Relaxed structures: ScZrN

In ScZrN, one N atom in 9 was replaced by C, O or P. All runs used one cell of 27 atoms, in which the atoms and the lattice relaxed.

ScZrN (P3m1), relaxed in r2SCAN:
{"group": "P3m1", "cell": {"a": 3.249, "c": 5.346}, "sites": [["N", "1c", "2/3", "1/3", 0.2252], ["Sc", "1a", 0, 0, 0], ["Zr", "1b", "1/3", "2/3", 0.4614]]}

ScZrN (P3m1), relaxed in r2SCAN+D3(BJ)-ATM:
{"group": "P3m1", "cell": {"a": 3.239, "c": 5.325}, "sites": [["N", "1c", "2/3", "1/3", 0.225], ["Sc", "1a", 0, 0, 0.999], ["Zr", "1b", "1/3", "2/3", 0.4626]]}

ScZrN (P3m1), relaxed in HSE06:
{"group": "P3m1", "cell": {"a": 3.237, "c": 5.334}, "sites": [["N", "1c", "2/3", "1/3", 0.2248], ["Sc", "1a", 0, 0, 0.0013], ["Zr", "1b", "1/3", "2/3", 0.4605]]}

ScZrN (P3m1), relaxed in HISS:
{"group": "P3m1", "cell": {"a": 3.236, "c": 5.327}, "sites": [["N", "1c", "2/3", "1/3", 0.2244], ["Sc", "1a", 0, 0, 0.0011], ["Zr", "1b", "1/3", "2/3", 0.4611]]}

C substituting for N in ScZrN (P3m1), 1 in 9, relaxed in r2SCAN:
{"group": "R3m", "cell": {"a": 9.768, "c": 16.104}, "sites": [["C", "3a", 0, 0, 0.8543], ["N", "3a", 0, 0, 0.1865], ["N", "3a", 0, 0, 0.5197], ["N", "18c", 0.0003, 0.3342, 0.8529], ["Sc", "9b", 0.2205, 0.441, 0.4436], ["Sc", "9b", 0.2221, 0.1111, 0.4447], ["Sc", "9b", 0.2222, 0.4444, 0.7786], ["Zr", "9b", 0.1097, 0.5548, 0.598], ["Zr", "9b", 0.1108, 0.2216, 0.5975], ["Zr", "9b", 0.1109, 0.5554, 0.9314]]}

C substituting for N in ScZrN (P3m1), 1 in 9, relaxed in PBEsol:
{"group": "R3m", "cell": {"a": 9.675, "c": 15.967}, "sites": [["C", "3a", 0, 0, 0.5208], ["N", "3a", 0, 0, 0.1865], ["N", "3a", 0, 0, 0.8532], ["N", "18c", 0.0002, 0.3341, 0.5197], ["Sc", "9b", 0.2205, 0.441, 0.1103], ["Sc", "9b", 0.2222, 0.1111, 0.1115], ["Sc", "9b", 0.2222, 0.4444, 0.4452], ["Zr", "9b", 0.1095, 0.5548, 0.2648], ["Zr", "9b", 0.1109, 0.2217, 0.2641], ["Zr", "9b", 0.1109, 0.5555, 0.5979]]}

C substituting for N in ScZrN (P3m1), 1 in 9, relaxed in r2SCAN+D3(BJ)-ATM:
{"group": "R3m", "cell": {"a": 9.738, "c": 16.034}, "sites": [["C", "3a", 0, 0, 0.8543], ["N", "3a", 0, 0, 0.1865], ["N", "3a", 0, 0, 0.5197], ["N", "18c", 0.0003, 0.3342, 0.8529], ["Sc", "9b", 0.2205, 0.441, 0.4433], ["Sc", "9b", 0.2221, 0.1111, 0.4444], ["Sc", "9b", 0.2222, 0.4444, 0.7782], ["Zr", "9b", 0.1096, 0.5548, 0.5984], ["Zr", "9b", 0.1108, 0.2217, 0.5979], ["Zr", "9b", 0.1109, 0.5554, 0.9317]]}

C substituting for N in ScZrN (P3m1), 1 in 9, relaxed in HSE06:
{"group": "R3m", "cell": {"a": 9.73, "c": 16.083}, "sites": [["C", "3a", 0, 0, 0.8539], ["N", "3a", 0, 0, 0.1864], ["N", "3a", 0, 0, 0.5196], ["N", "18c", 0.0003, 0.3342, 0.8527], ["Sc", "9b", 0.2205, 0.4411, 0.4442], ["Sc", "9b", 0.2221, 0.1111, 0.1125], ["Sc", "9b", 0.2222, 0.1111, 0.4453], ["Zr", "9b", 0.1097, 0.5549, 0.5976], ["Zr", "9b", 0.1107, 0.2214, 0.5972], ["Zr", "9b", 0.1107, 0.5554, 0.9311]]}

C substituting for N in ScZrN (P3m1), 1 in 9, relaxed in HISS:
{"group": "R3m", "cell": {"a": 9.723, "c": 16.064}, "sites": [["C", "3a", 0, 0, 0.5205], ["N", "3a", 0, 0, 0.1861], ["N", "3a", 0, 0, 0.8529], ["N", "18c", 0.0003, 0.3343, 0.5192], ["Sc", "9b", 0.2205, 0.441, 0.1108], ["Sc", "9b", 0.2221, 0.1111, 0.1118], ["Sc", "9b", 0.2221, 0.1111, 0.7793], ["Zr", "9b", 0.1099, 0.555, 0.2644], ["Zr", "9b", 0.1106, 0.5553, 0.5981], ["Zr", "9b", 0.1107, 0.2214, 0.264]]}

O substituting for N in ScZrN (P3m1), 1 in 9, relaxed in r2SCAN:
{"group": "R3m", "cell": {"a": 9.743, "c": 15.989}, "sites": [["N", "3a", 0, 0, 0.1857], ["N", "3a", 0, 0, 0.5196], ["N", "18c", 0.0008, 0.3334, 0.5196], ["O", "3a", 0, 0, 0.8491], ["Sc", "9b", 0.2214, 0.4429, 0.4438], ["Sc", "9b", 0.2221, 0.4441, 0.111], ["Sc", "9b", 0.2221, 0.111, 0.1104], ["Zr", "9b", 0.1078, 0.5539, 0.5996], ["Zr", "9b", 0.1107, 0.2214, 0.2654], ["Zr", "9b", 0.1109, 0.5554, 0.2658]]}

O substituting for N in ScZrN (P3m1), 1 in 9, relaxed in PBEsol:
{"group": "R3m", "cell": {"a": 9.643, "c": 15.869}, "sites": [["N", "3a", 0, 0, 0.1857], ["N", "3a", 0, 0, 0.5196], ["N", "18c", 0.0005, 0.3333, 0.5194], ["O", "3a", 0, 0, 0.8494], ["Sc", "9b", 0.2214, 0.4427, 0.4439], ["Sc", "9b", 0.2221, 0.4443, 0.111], ["Sc", "9b", 0.2221, 0.1111, 0.1104], ["Zr", "9b", 0.1082, 0.5541, 0.5994], ["Zr", "9b", 0.1109, 0.2217, 0.2655], ["Zr", "9b", 0.1111, 0.5555, 0.2659]]}

O substituting for N in ScZrN (P3m1), 1 in 9, relaxed in r2SCAN+D3(BJ)-ATM:
{"group": "R3m", "cell": {"a": 9.708, "c": 15.935}, "sites": [["N", "3a", 0, 0, 0.1856], ["N", "3a", 0, 0, 0.5195], ["N", "18c", 0.0008, 0.3334, 0.5195], ["O", "3a", 0, 0, 0.849], ["Sc", "9b", 0.2215, 0.4429, 0.4435], ["Sc", "9b", 0.2221, 0.4442, 0.1107], ["Sc", "9b", 0.2221, 0.1111, 0.1102], ["Zr", "9b", 0.108, 0.554, 0.5999], ["Zr", "9b", 0.1107, 0.2215, 0.2657], ["Zr", "9b", 0.1109, 0.5554, 0.2662]]}

O substituting for N in ScZrN (P3m1), 1 in 9, relaxed in HSE06:
{"group": "R3m", "cell": {"a": 9.718, "c": 15.933}, "sites": [["N", "3a", 0, 0, 0.1863], ["N", "3a", 0, 0, 0.8518], ["N", "18c", 0.0005, 0.3345, 0.853], ["O", "3a", 0, 0, 0.516], ["Sc", "9b", 0.2216, 0.4433, 0.1111], ["Sc", "9b", 0.222, 0.444, 0.7782], ["Sc", "9b", 0.2222, 0.1111, 0.7773], ["Zr", "9b", 0.1072, 0.5536, 0.2655], ["Zr", "9b", 0.1105, 0.221, 0.9316], ["Zr", "9b", 0.1107, 0.5553, 0.9323]]}

O substituting for N in ScZrN (P3m1), 1 in 9, relaxed in HISS:
{"group": "R3m", "cell": {"a": 9.711, "c": 15.916}, "sites": [["N", "3a", 0, 0, 0.185], ["N", "3a", 0, 0, 0.5195], ["N", "18c", 0.0005, 0.3346, 0.1862], ["O", "3a", 0, 0, 0.8492], ["Sc", "9b", 0.2216, 0.4433, 0.4442], ["Sc", "9b", 0.2221, 0.4441, 0.1115], ["Sc", "9b", 0.2222, 0.4443, 0.7772], ["Zr", "9b", 0.1072, 0.5536, 0.5992], ["Zr", "9b", 0.1104, 0.2208, 0.265], ["Zr", "9b", 0.1104, 0.5552, 0.2658]]}

P substituting for N in ScZrN (P3m1), 1 in 9, relaxed in r2SCAN:
{"group": "R3m", "cell": {"a": 9.893, "c": 16.115}, "sites": [["N", "3a", 0, 0, 0.1901], ["N", "3a", 0, 0, 0.8519], ["N", "18c", 0.0026, 0.334, 0.8535], ["P", "3a", 0, 0, 0.5147], ["Sc", "9b", 0.2094, 0.4187, 0.1054], ["Sc", "9b", 0.2209, 0.1105, 0.1128], ["Sc", "9b", 0.2214, 0.1107, 0.7794], ["Zr", "9b", 0.0928, 0.5464, 0.2678], ["Zr", "9b", 0.1102, 0.2204, 0.9311], ["Zr", "9b", 0.1106, 0.2211, 0.2642]]}

P substituting for N in ScZrN (P3m1), 1 in 9, relaxed in PBEsol:
{"group": "R3m", "cell": {"a": 9.801, "c": 15.96}, "sites": [["N", "3a", 0, 0, 0.1899], ["N", "3a", 0, 0, 0.852], ["N", "18c", 0.0027, 0.334, 0.8537], ["P", "3a", 0, 0, 0.5137], ["Sc", "9b", 0.2089, 0.4178, 0.1053], ["Sc", "9b", 0.2207, 0.1104, 0.1131], ["Sc", "9b", 0.2215, 0.1107, 0.7791], ["Zr", "9b", 0.0929, 0.5464, 0.2677], ["Zr", "9b", 0.1101, 0.2201, 0.9308], ["Zr", "9b", 0.1106, 0.2212, 0.2645]]}

P substituting for N in ScZrN (P3m1), 1 in 9, relaxed in r2SCAN+D3(BJ)-ATM:
{"group": "R3m", "cell": {"a": 9.86, "c": 16.046}, "sites": [["N", "3a", 0, 0, 0.1852], ["N", "3a", 0, 0, 0.5234], ["N", "18c", 0.0026, 0.3341, 0.1868], ["P", "3a", 0, 0, 0.8477], ["Sc", "9b", 0.2093, 0.4186, 0.4384], ["Sc", "9b", 0.2208, 0.1104, 0.4459], ["Sc", "9b", 0.2216, 0.1108, 0.1124], ["Zr", "9b", 0.0933, 0.5467, 0.6014], ["Zr", "9b", 0.1102, 0.2204, 0.2647], ["Zr", "9b", 0.1106, 0.2213, 0.598]]}

P substituting for N in ScZrN (P3m1), 1 in 9, relaxed in HSE06:
{"group": "R3m", "cell": {"a": 9.857, "c": 16.086}, "sites": [["N", "3a", 0, 0, 0.1849], ["N", "3a", 0, 0, 0.5231], ["N", "18c", 0.0023, 0.334, 0.1866], ["P", "3a", 0, 0, 0.8482], ["Sc", "9b", 0.2093, 0.4187, 0.4393], ["Sc", "9b", 0.2208, 0.1104, 0.4467], ["Sc", "9b", 0.2212, 0.1106, 0.1133], ["Zr", "9b", 0.0926, 0.5463, 0.6005], ["Zr", "9b", 0.1102, 0.2204, 0.5973], ["Zr", "9b", 0.1103, 0.2207, 0.2642]]}

P substituting for N in ScZrN (P3m1), 1 in 9, relaxed in HISS:
{"group": "R3m", "cell": {"a": 9.847, "c": 16.072}, "sites": [["N", "3a", 0, 0, 0.1847], ["N", "3a", 0, 0, 0.5233], ["N", "18c", 0.0025, 0.3341, 0.1865], ["P", "3a", 0, 0, 0.8477], ["Sc", "9b", 0.2093, 0.4185, 0.439], ["Sc", "9b", 0.2206, 0.1103, 0.4464], ["Sc", "9b", 0.2215, 0.1108, 0.1136], ["Zr", "9b", 0.0933, 0.5467, 0.6005], ["Zr", "9b", 0.1103, 0.2206, 0.5975], ["Zr", "9b", 0.1105, 0.221, 0.2647]]}
